Relaxed structures: HfSi3C4

Hydrostatic pressure was applied to HfSi3C4. The atoms and the lattice relaxed at each pressure.

HfSi3C4 (P3m1), unstable to distortion according to a learned potential, relaxed in r2SCAN (VASP):
{"group": "P3m1", "cell": {"a": 3.179, "c": 21.285}, "sites": [["C", "1a", 0, 0, 0.2735], ["C", "1a", 0, 0, 0.508], ["C", "1a", 0, 0, 0.7434], ["C", "1a", 0, 0, 0.9781], ["C", "1b", "1/3", "2/3", 0.1264], ["C", "1b", "1/3", "2/3", 0.6253], ["C", "1c", "2/3", "1/3", 0.39], ["C", "1c", "2/3", "1/3", 0.8604], ["Hf", "1a", 0, 0, 0.0826], ["Hf", "1b", "1/3", "2/3", 0.2285], ["Si", "1a", 0, 0, 0.3614], ["Si", "1a", 0, 0, 0.5972], ["Si", "1a", 0, 0, 0.8326], ["Si", "1b", "1/3", "2/3", 0.7148], ["Si", "1c", "2/3", "1/3", 0.4794], ["Si", "1c", "2/3", "1/3", 0.9504]]}

HfSi3C4 (P3m1), unstable to distortion according to a learned potential, relaxed in PBE (VASP):
{"group": "P3m1", "cell": {"a": 3.194, "c": 21.402}, "sites": [["C", "1a", 0, 0, 0.2737], ["C", "1a", 0, 0, 0.5081], ["C", "1a", 0, 0, 0.7434], ["C", "1a", 0, 0, 0.9778], ["C", "1b", "1/3", "2/3", 0.1264], ["C", "1b", "1/3", "2/3", 0.6254], ["C", "1c", "2/3", "1/3", 0.3901], ["C", "1c", "2/3", "1/3", 0.8603], ["Hf", "1a", 0, 0, 0.0823], ["Hf", "1b", "1/3", "2/3", 0.2284], ["Si", "1a", 0, 0, 0.3616], ["Si", "1a", 0, 0, 0.5973], ["Si", "1a", 0, 0, 0.8326], ["Si", "1b", "1/3", "2/3", 0.7148], ["Si", "1c", "2/3", "1/3", 0.4795], ["Si", "1c", "2/3", "1/3", 0.9503]]}

HfSi3C4 (P3m1), at 5 GPa, relaxed in r2SCAN (VASP):
{"group": "P3m1", "cell": {"a": 3.152, "c": 21.134}, "sites": [["C", "1a", 0, 0, 0.2739], ["C", "1a", 0, 0, 0.5082], ["C", "1a", 0, 0, 0.7433], ["C", "1a", 0, 0, 0.9777], ["C", "1b", "1/3", "2/3", 0.1264], ["C", "1b", "1/3", "2/3", 0.6254], ["C", "1c", "2/3", "1/3", 0.3902], ["C", "1c", "2/3", "1/3", 0.8602], ["Hf", "1a", 0, 0, 0.0821], ["Hf", "1b", "1/3", "2/3", 0.2285], ["Si", "1a", 0, 0, 0.3618], ["Si", "1a", 0, 0, 0.5973], ["Si", "1a", 0, 0, 0.8325], ["Si", "1b", "1/3", "2/3", 0.7148], ["Si", "1c", "2/3", "1/3", 0.4796], ["Si", "1c", "2/3", "1/3", 0.9502]]}

HfSi3C4 (P3m1), at 5 GPa, relaxed in PBE (VASP):
{"group": "P3m1", "cell": {"a": 3.166, "c": 21.24}, "sites": [["C", "1a", 0, 0, 0.2742], ["C", "1a", 0, 0, 0.5083], ["C", "1a", 0, 0, 0.7433], ["C", "1a", 0, 0, 0.9774], ["C", "1b", "1/3", "2/3", 0.1264], ["C", "1b", "1/3", "2/3", 0.6254], ["C", "1c", "2/3", "1/3", 0.3904], ["C", "1c", "2/3", "1/3", 0.8601], ["Hf", "1a", 0, 0, 0.0818], ["Hf", "1b", "1/3", "2/3", 0.2283], ["Si", "1a", 0, 0, 0.362], ["Si", "1a", 0, 0, 0.5974], ["Si", "1a", 0, 0, 0.8325], ["Si", "1b", "1/3", "2/3", 0.7148], ["Si", "1c", "2/3", "1/3", 0.4797], ["Si", "1c", "2/3", "1/3", 0.9501]]}

HfSi3C4 (P3m1), at 10 GPa, relaxed in r2SCAN (VASP):
{"group": "P3m1", "cell": {"a": 3.128, "c": 20.996}, "sites": [["C", "1a", 0, 0, 0.2743], ["C", "1a", 0, 0, 0.5083], ["C", "1a", 0, 0, 0.7433], ["C", "1a", 0, 0, 0.9774], ["C", "1b", "1/3", "2/3", 0.1265], ["C", "1b", "1/3", "2/3", 0.6254], ["C", "1c", "2/3", "1/3", 0.3904], ["C", "1c", "2/3", "1/3", 0.8601], ["Hf", "1a", 0, 0, 0.0817], ["Hf", "1b", "1/3", "2/3", 0.2284], ["Si", "1a", 0, 0, 0.3621], ["Si", "1a", 0, 0, 0.5974], ["Si", "1a", 0, 0, 0.8324], ["Si", "1b", "1/3", "2/3", 0.7148], ["Si", "1c", "2/3", "1/3", 0.4798], ["Si", "1c", "2/3", "1/3", 0.9499]]}

HfSi3C4 (P3m1), at 10 GPa, relaxed in PBE (VASP):
{"group": "P3m1", "cell": {"a": 3.14, "c": 21.094}, "sites": [["C", "1a", 0, 0, 0.2745], ["C", "1a", 0, 0, 0.5084], ["C", "1a", 0, 0, 0.7432], ["C", "1a", 0, 0, 0.977], ["C", "1b", "1/3", "2/3", 0.1264], ["C", "1b", "1/3", "2/3", 0.6254], ["C", "1c", "2/3", "1/3", 0.3906], ["C", "1c", "2/3", "1/3", 0.8599], ["Hf", "1a", 0, 0, 0.0813], ["Hf", "1b", "1/3", "2/3", 0.2282], ["Si", "1a", 0, 0, 0.3624], ["Si", "1a", 0, 0, 0.5975], ["Si", "1a", 0, 0, 0.8324], ["Si", "1b", "1/3", "2/3", 0.7148], ["Si", "1c", "2/3", "1/3", 0.4799], ["Si", "1c", "2/3", "1/3", 0.9498]]}

HfSi3C4 (P3m1), at 15 GPa, relaxed in r2SCAN (VASP):
{"group": "P3m1", "cell": {"a": 3.106, "c": 20.87}, "sites": [["C", "1a", 0, 0, 0.2746], ["C", "1a", 0, 0, 0.5084], ["C", "1a", 0, 0, 0.7432], ["C", "1a", 0, 0, 0.977], ["C", "1b", "1/3", "2/3", 0.1265], ["C", "1b", "1/3", "2/3", 0.6254], ["C", "1c", "2/3", "1/3", 0.3906], ["C", "1c", "2/3", "1/3", 0.8599], ["Hf", "1a", 0, 0, 0.0813], ["Hf", "1b", "1/3", "2/3", 0.2283], ["Si", "1a", 0, 0, 0.3624], ["Si", "1a", 0, 0, 0.5975], ["Si", "1a", 0, 0, 0.8324], ["Si", "1b", "1/3", "2/3", 0.7148], ["Si", "1c", "2/3", "1/3", 0.4799], ["Si", "1c", "2/3", "1/3", 0.9497]]}

HfSi3C4 (P3m1), at 15 GPa, relaxed in PBE (VASP):
{"group": "P3m1", "cell": {"a": 3.116, "c": 20.961}, "sites": [["C", "1a", 0, 0, 0.2749], ["C", "1a", 0, 0, 0.5085], ["C", "1a", 0, 0, 0.7431], ["C", "1a", 0, 0, 0.9767], ["C", "1b", "1/3", "2/3", 0.1264], ["C", "1b", "1/3", "2/3", 0.6255], ["C", "1c", "2/3", "1/3", 0.3908], ["C", "1c", "2/3", "1/3", 0.8598], ["Hf", "1a", 0, 0, 0.0809], ["Hf", "1b", "1/3", "2/3", 0.2282], ["Si", "1a", 0, 0, 0.3627], ["Si", "1a", 0, 0, 0.5976], ["Si", "1a", 0, 0, 0.8323], ["Si", "1b", "1/3", "2/3", 0.7148], ["Si", "1c", "2/3", "1/3", 0.4801], ["Si", "1c", "2/3", "1/3", 0.9496]]}

HfSi3C4 (P3m1), at 20 GPa, relaxed in r2SCAN (VASP):
{"group": "P3m1", "cell": {"a": 3.085, "c": 20.753}, "sites": [["C", "1a", 0, 0, 0.2749], ["C", "1a", 0, 0, 0.5085], ["C", "1a", 0, 0, 0.7431], ["C", "1a", 0, 0, 0.9768], ["C", "1b", "1/3", "2/3", 0.1265], ["C", "1b", "1/3", "2/3", 0.6254], ["C", "1c", "2/3", "1/3", 0.3908], ["C", "1c", "2/3", "1/3", 0.8598], ["Hf", "1a", 0, 0, 0.0809], ["Hf", "1b", "1/3", "2/3", 0.2283], ["Si", "1a", 0, 0, 0.3627], ["Si", "1a", 0, 0, 0.5976], ["Si", "1a", 0, 0, 0.8323], ["Si", "1b", "1/3", "2/3", 0.7148], ["Si", "1c", "2/3", "1/3", 0.4801], ["Si", "1c", "2/3", "1/3", 0.9495]]}

HfSi3C4 (P3m1), at 20 GPa, relaxed in PBE (VASP):
{"group": "P3m1", "cell": {"a": 3.095, "c": 20.837}, "sites": [["C", "1a", 0, 0, 0.2752], ["C", "1a", 0, 0, 0.5086], ["C", "1a", 0, 0, 0.7431], ["C", "1a", 0, 0, 0.9764], ["C", "1b", "1/3", "2/3", 0.1264], ["C", "1b", "1/3", "2/3", 0.6255], ["C", "1c", "2/3", "1/3", 0.391], ["C", "1c", "2/3", "1/3", 0.8596], ["Hf", "1a", 0, 0, 0.0805], ["Hf", "1b", "1/3", "2/3", 0.2281], ["Si", "1a", 0, 0, 0.363], ["Si", "1a", 0, 0, 0.5977], ["Si", "1a", 0, 0, 0.8323], ["Si", "1b", "1/3", "2/3", 0.7148], ["Si", "1c", "2/3", "1/3", 0.4803], ["Si", "1c", "2/3", "1/3", 0.9494]]}
